Relaxed structures: GaP

The crystal structure of GaP was changed from Pa-3 to R-3m or rocksalt. The composition was held, and the atoms and the lattice relaxed within each structure's symmetry.

GaP (Pa-3), relaxed in PBE (VASP):
{"group": "Pa-3", "cell": {"a": 6.745}, "sites": [["Ga", "8c", 0.1586, 0.6586, 0.8414], ["P", "8c", 0.1411, 0.1411, 0.1411]]}
